CsZnTlF4 (I4mm)

This crystal was built from CsMgTlF4 (I4mm) by replacing Mg by Zn.

How was it computed?
We optimised the atoms and lattice with plane-wave r2SCAN in our DFT code, keeping the symmetry. We then ran G0W0@PBEsol (VASP) and the hybrid DD-r2SCANH+SOC (our DFT code) on the result. For comparison we relaxed it with PBEsol (our DFT code).

Computing times, on virtual CPUs of a shared AMD EPYC server
Method | k-points | One run
r2SCAN (our DFT code) | 6×6×6 | 44 s on 1 CPU
PBEsol (our DFT code) | 6×6×6 | 26 s on 1 CPU
DD-r2SCANH+SOC (our DFT code) | 3×3×3 | 3.7 min on 2 CPUs
HSE06 (our DFT code) | 4×4×4 | 66 s on 1 CPU
G0W0@PBEsol (VASP) | 4×4×4 | not given
evGW0@r2SCAN (VASP) | 2×2×2 | not given
G0W0+BSE (VASP) | 5×5×5 | not given
One run is the wall time to compute the 7-atom cell from scratch, at fixed geometry with those k-points, plus any analysis of its bands, orbitals and charges, which differs between methods. One run of DD-r2SCANH+SOC (our DFT code) leaves out the run for its permittivity. Semilocal runs correct the energies, forces and stresses of HSE06 (our DFT code) for a coarse k-mesh, and a single run's time leaves them out. The time of a method with +BSE in its name includes its semilocal bands and screening, but not the run whose gap it borrows.

The G0W0@PBEsol gap is rough, as its basis and k-mesh aren't fully converged. DD-r2SCANH is a dielectric-dependent global hybrid on r2SCAN, whose share of exact exchange is 1/ε∞. By the cell's electronic permittivity in r2SCAN, 1/ε∞ is 36.0%.

Where are the atoms?
Tetragonal, I4mm (No. 107), with a = 4.179 Å, c = 14.620 Å
F 2a (0, 0, 0.4716), 2a (0, 0, 0.2029), 4b (0, 1/2, 0.3340)
Zn 2a (0, 0, 0.3380)
Cs 2a (0, 0, 0.9975)
Tl 2a (0, 0, 0.7087)

What does the calculation predict?
Property | Method and value
Band gap (eV) | r2SCAN gives 4.65, G0W0@PBEsol gives 6.55, PBEsol gives 4.03, DD-r2SCANH+SOC gives 7.11
Formation energy (eV/atom) | r2SCAN gives −2.536, PBEsol gives −2.284
Volume per atom (Å³) | r2SCAN gives 18.24, PBEsol gives 18.02
Bulk modulus (GPa) | PBEsol gives 31
Harmonic-mean electron mass (m_e) | r2SCAN gives 0.597, PBEsol gives 0.583
Harmonic-mean hole mass (m_e) | r2SCAN gives 1.67, PBEsol gives 1.64

In r2SCAN the gap is indirect; the valence edge is mainly F p and Tl s; the conduction edge is mainly Tl p and Cs s. The self-consistent evGW0@r2SCAN in the program VASP gives a band gap of 7.19 eV. AK13 in the program VASP disagrees on the harmonic-mean electron mass, giving 0.895 m_e. Excitons were added by the Bethe-Salpeter equation (G0W0+BSE, in VASP), on PBEsol bands moved rigidly to the gap of G0W0@PBEsol. In tests, such excitons' binding energies lay up to 35% above those of published calculations. The ions are held still. In a polar crystal their screening weakens the real binding, at times severalfold if it is well under 1 eV. The equation's k-mesh and limited bands can put its refractive index 5% off, or 10% near the absorption edge. Too narrow a borrowed gap puts the excitons too low by as much, and an index too high. In G0W0+BSE, the lowest direct exciton's binding energy is 0.92 eV, the lowest bright exciton's energy is 5.98 eV and the mean refractive index at 589 nm is 1.75. The binding energy counts from the smallest direct gap, and that exciton is bright.

What is known of its stability?
At 0 K, r2SCAN finds no imaginary vibration at the zone centre.